Relaxed structures: Cu3AsS4

A uniaxial stress strained Cu3AsS4 along [110]. Positive strain is tensile. The atoms and the rest of the lattice relaxed, so that the only stress is the imposed one.

Cu3AsS4 (P-43m), relaxed in OFR2 (VASP):
{"group": "P-43m", "cell": {"a": 5.247}, "sites": [["As", "1a", 0, 0, 0], ["Cu", "3c", 0, 0.5, 0.5], ["S", "4e", 0.2556, 0.2556, 0.2556]]}

Cu3AsS4 (P-43m), -2% uniaxial strain along [110], relaxed in r2SCAN (our DFT code):
{"group": "Cmm2", "cell": {"a": 7.288, "b": 7.441, "c": 5.324}, "sites": [["As", "2a", 0, 0, 0.0013], ["Cu", "2b", 0, 0.5, 0.0012], ["Cu", "4c", 0.25, 0.25, 0.5025], ["S", "4d", 0.248, 0.5, 0.7463], ["S", "4e", 0, 0.2532, 0.2499]]}

Cu3AsS4 (P-43m), -2% uniaxial strain along [110], relaxed in PBEsol (our DFT code):
{"group": "Cmm2", "cell": {"a": 7.245, "b": 7.405, "c": 5.291}, "sites": [["As", "2a", 0, 0, 0.0027], ["Cu", "2b", 0, 0.5, 0], ["Cu", "4c", 0.25, 0.25, 0.5026], ["S", "4d", 0.2448, 0.5, 0.742], ["S", "4e", 0, 0.2582, 0.2541]]}

Cu3AsS4 (P-43m), -2% uniaxial strain along [110], relaxed in OFR2 (VASP):
{"group": "Cmm2", "cell": {"a": 7.272, "b": 7.428, "c": 5.31}, "sites": [["As", "2a", 0, 0, 0.0025], ["Cu", "2b", 0, 0.5, 0.0002], ["Cu", "4c", 0.25, 0.25, 0.5024], ["S", "4d", 0.2457, 0.5, 0.743], ["S", "4e", 0, 0.2573, 0.2532]]}

Cu3AsS4 (P-43m), -2% uniaxial strain along [110], relaxed in HISS (our DFT code):
{"group": "Cmm2", "cell": {"a": 7.295, "b": 7.446, "c": 5.325}, "sites": [["As", "2a", 0, 0, 0], ["Cu", "2b", 0, 0.5, 0.0021], ["Cu", "4c", 0.25, 0.25, 0.5032], ["S", "4d", 0.2428, 0, 0.7572], ["S", "4e", 0, 0.2406, 0.2385]]}

Cu3AsS4 (P-43m), -2% uniaxial strain along [110], relaxed in HSE06 (our DFT code):
{"group": "Cmm2", "cell": {"a": 7.32, "b": 7.471, "c": 5.345}, "sites": [["As", "2a", 0, 0, 0], ["Cu", "2b", 0, 0.5, 0.0021], ["Cu", "4c", 0.25, 0.25, 0.5031], ["S", "4d", 0.2448, 0, 0.755], ["S", "4e", 0, 0.243, 0.2408]]}

Cu3AsS4 (P-43m), -1% uniaxial strain along [110], relaxed in r2SCAN (our DFT code):
{"group": "Cmm2", "cell": {"a": 7.363, "b": 7.438, "c": 5.291}, "sites": [["As", "2a", 0, 0, 0.0009], ["Cu", "2b", 0, 0.5, 0.0004], ["Cu", "4c", 0.25, 0.25, 0.5012], ["S", "4d", 0.248, 0.5, 0.7471], ["S", "4e", 0, 0.2528, 0.2511]]}

Cu3AsS4 (P-43m), -1% uniaxial strain along [110], relaxed in PBEsol (our DFT code):
{"group": "Cmm2", "cell": {"a": 7.319, "b": 7.399, "c": 5.259}, "sites": [["As", "2a", 0, 0, 0.0015], ["Cu", "2b", 0, 0.5, 0.9999], ["Cu", "4c", 0.25, 0.25, 0.5013], ["S", "4d", 0.2442, 0.5, 0.7427], ["S", "4e", 0, 0.2575, 0.2553]]}

Cu3AsS4 (P-43m), -1% uniaxial strain along [110], relaxed in OFR2 (VASP):
{"group": "Cmm2", "cell": {"a": 7.346, "b": 7.424, "c": 5.278}, "sites": [["As", "2a", 0, 0, 0.0014], ["Cu", "2b", 0, 0.5, 0.9999], ["Cu", "4c", 0.25, 0.25, 0.5012], ["S", "4d", 0.2451, 0.5, 0.7437], ["S", "4e", 0, 0.2565, 0.2544]]}

Cu3AsS4 (P-43m), -1% uniaxial strain along [110], relaxed in HISS (our DFT code):
{"group": "Cmm2", "cell": {"a": 7.37, "b": 7.445, "c": 5.295}, "sites": [["As", "2a", 0, 0, 0], ["Cu", "2b", 0, 0.5, 0.001], ["Cu", "4c", 0.25, 0.25, 0.5016], ["S", "4d", 0.2419, 0, 0.7581], ["S", "4e", 0, 0.2408, 0.2398]]}

Cu3AsS4 (P-43m), -1% uniaxial strain along [110], relaxed in HSE06 (our DFT code):
{"group": "Cmm2", "cell": {"a": 7.395, "b": 7.47, "c": 5.313}, "sites": [["As", "2a", 0, 0, 0.0001], ["Cu", "2b", 0, 0.5, 0.0009], ["Cu", "4c", 0.25, 0.25, 0.5015], ["S", "4d", 0.244, 0, 0.7559], ["S", "4e", 0, 0.2432, 0.2421]]}

Cu3AsS4 (P-43m), +1% uniaxial strain along [110], relaxed in r2SCAN (our DFT code):
{"group": "Cmm2", "cell": {"a": 7.436, "b": 7.511, "c": 5.227}, "sites": [["As", "2a", 0, 0, 0.0009], ["Cu", "2b", 0, 0.5, 0.0003], ["Cu", "4c", 0.25, 0.25, 0.5012], ["S", "4d", 0.2483, 0.5, 0.7465], ["S", "4e", 0, 0.2526, 0.2517]]}

Cu3AsS4 (P-43m), +1% uniaxial strain along [110], relaxed in PBEsol (our DFT code):
{"group": "Cmm2", "cell": {"a": 7.387, "b": 7.467, "c": 5.196}, "sites": [["As", "2a", 0, 0, 0.0017], ["Cu", "2b", 0, 0.5, 0.9997], ["Cu", "4c", 0.25, 0.25, 0.5012], ["S", "4d", 0.2445, 0.5, 0.7422], ["S", "4e", 0, 0.2575, 0.2559]]}

Cu3AsS4 (P-43m), +1% uniaxial strain along [110], relaxed in OFR2 (VASP):
{"group": "Cmm2", "cell": {"a": 7.414, "b": 7.494, "c": 5.213}, "sites": [["As", "2a", 0, 0, 0.0018], ["Cu", "2b", 0, 0.5, 0.9994], ["Cu", "4c", 0.25, 0.25, 0.5014], ["S", "4d", 0.2455, 0.5, 0.7431], ["S", "4e", 0, 0.2566, 0.2549]]}

Cu3AsS4 (P-43m), +1% uniaxial strain along [110], relaxed in HISS (our DFT code):
{"group": "Cmm2", "cell": {"a": 7.443, "b": 7.519, "c": 5.234}, "sites": [["As", "2a", 0, 0, 0.9997], ["Cu", "2b", 0, 0.5, 0.0008], ["Cu", "4c", 0.25, 0.25, 0.5016], ["S", "4d", 0.2412, 0, 0.7579], ["S", "4e", 0, 0.2402, 0.2403]]}

Cu3AsS4 (P-43m), +1% uniaxial strain along [110], relaxed in HSE06 (our DFT code):
{"group": "Cmm2", "cell": {"a": 7.47, "b": 7.545, "c": 5.25}, "sites": [["As", "2a", 0, 0, 0.0003], ["Cu", "2b", 0, 0.5, 0.0005], ["Cu", "4c", 0.25, 0.25, 0.5015], ["S", "4d", 0.2434, 0, 0.7556], ["S", "4e", 0, 0.2425, 0.2425]]}

Cu3AsS4 (P-43m), +2% uniaxial strain along [110], relaxed in r2SCAN (our DFT code):
{"group": "Cmm2", "cell": {"a": 7.434, "b": 7.586, "c": 5.195}, "sites": [["As", "2a", 0, 0, 0.0021], ["Cu", "2b", 0, 0.5, 0.0003], ["Cu", "4c", 0.25, 0.25, 0.5023], ["S", "4d", 0.2489, 0.5, 0.7453], ["S", "4e", 0, 0.2532, 0.2511]]}

Cu3AsS4 (P-43m), +2% uniaxial strain along [110], relaxed in PBEsol (our DFT code):
{"group": "Cmm2", "cell": {"a": 7.381, "b": 7.541, "c": 5.164}, "sites": [["As", "2a", 0, 0, 0.0037], ["Cu", "2b", 0, 0.5, 0.9991], ["Cu", "4c", 0.25, 0.25, 0.5023], ["S", "4d", 0.2456, 0.5, 0.7411], ["S", "4e", 0, 0.2585, 0.2552]]}

Cu3AsS4 (P-43m), +2% uniaxial strain along [110], relaxed in OFR2 (VASP):
{"group": "Cmm2", "cell": {"a": 7.407, "b": 7.569, "c": 5.178}, "sites": [["As", "2a", 0, 0, 0.0041], ["Cu", "2b", 0, 0.5, 0.9982], ["Cu", "4c", 0.25, 0.25, 0.5028], ["S", "4d", 0.2469, 0.5, 0.7419], ["S", "4e", 0, 0.258, 0.2542]]}

Cu3AsS4 (P-43m), +2% uniaxial strain along [110], relaxed in HISS (our DFT code):
{"group": "Cmm2", "cell": {"a": 7.444, "b": 7.593, "c": 5.203}, "sites": [["As", "2a", 0, 0, 0.0005], ["Cu", "2b", 0, 0.5, 0.0008], ["Cu", "4c", 0.25, 0.25, 0.5031], ["S", "4d", 0.2413, 0, 0.7567], ["S", "4e", 0, 0.2393, 0.2394]]}

Cu3AsS4 (P-43m), +2% uniaxial strain along [110], relaxed in HSE06 (our DFT code):
{"group": "Cmm2", "cell": {"a": 7.47, "b": 7.619, "c": 5.219}, "sites": [["As", "2a", 0, 0, 0.0006], ["Cu", "2b", 0, 0.5, 0.0008], ["Cu", "4c", 0.25, 0.25, 0.5031], ["S", "4d", 0.2434, 0, 0.7545], ["S", "4e", 0, 0.2418, 0.2418]]}

Cu3AsS4 (P-43m), +2% uniaxial strain along [110], other dimensions held, relaxed in r2SCAN (our DFT code):
{"group": "Cmm2", "cell": {"a": 7.437, "b": 7.586, "c": 5.259}, "sites": [["As", "2a", 0, 0, 0.0018], ["Cu", "2b", 0, 0.5, 0.0005], ["Cu", "4c", 0.25, 0.25, 0.5021], ["S", "4d", 0.2486, 0.5, 0.7457], ["S", "4e", 0, 0.2534, 0.2511]]}

Cu3AsS4 (P-43m), +2% uniaxial strain along [110], other dimensions held, relaxed in PBEsol (our DFT code):
{"group": "Cmm2", "cell": {"a": 7.393, "b": 7.541, "c": 5.228}, "sites": [["As", "2a", 0, 0, 0.0029], ["Cu", "2b", 0, 0.5, 0.9997], ["Cu", "4c", 0.25, 0.25, 0.502], ["S", "4d", 0.2451, 0.5, 0.7414], ["S", "4e", 0, 0.2584, 0.2553]]}

Cu3AsS4 (P-43m), +2% uniaxial strain along [110], other dimensions held, relaxed in OFR2 (VASP):
{"group": "Cmm2", "cell": {"a": 7.42, "b": 7.569, "c": 5.247}, "sites": [["As", "2a", 0, 0, 0.003], ["Cu", "2b", 0, 0.5, 0.9993], ["Cu", "4c", 0.25, 0.25, 0.5021], ["S", "4d", 0.2462, 0.5, 0.7423], ["S", "4e", 0, 0.2578, 0.2544]]}

Cu3AsS4 (P-43m), +2% uniaxial strain along [110], other dimensions held, relaxed in HISS (our DFT code):
{"group": "Cmm2", "cell": {"a": 7.444, "b": 7.593, "c": 5.264}, "sites": [["As", "2a", 0, 0, 0.0007], ["Cu", "2b", 0, 0.5, 0.0006], ["Cu", "4c", 0.25, 0.25, 0.5031], ["S", "4d", 0.241, 0, 0.7576], ["S", "4e", 0, 0.239, 0.2387]]}

Cu3AsS4 (P-43m), +2% uniaxial strain along [110], other dimensions held, relaxed in HSE06 (our DFT code):
{"group": "Cmm2", "cell": {"a": 7.47, "b": 7.619, "c": 5.282}, "sites": [["As", "2a", 0, 0, 0.0007], ["Cu", "2b", 0, 0.5, 0.0006], ["Cu", "4c", 0.25, 0.25, 0.503], ["S", "4d", 0.2431, 0, 0.7553], ["S", "4e", 0, 0.2415, 0.241]]}
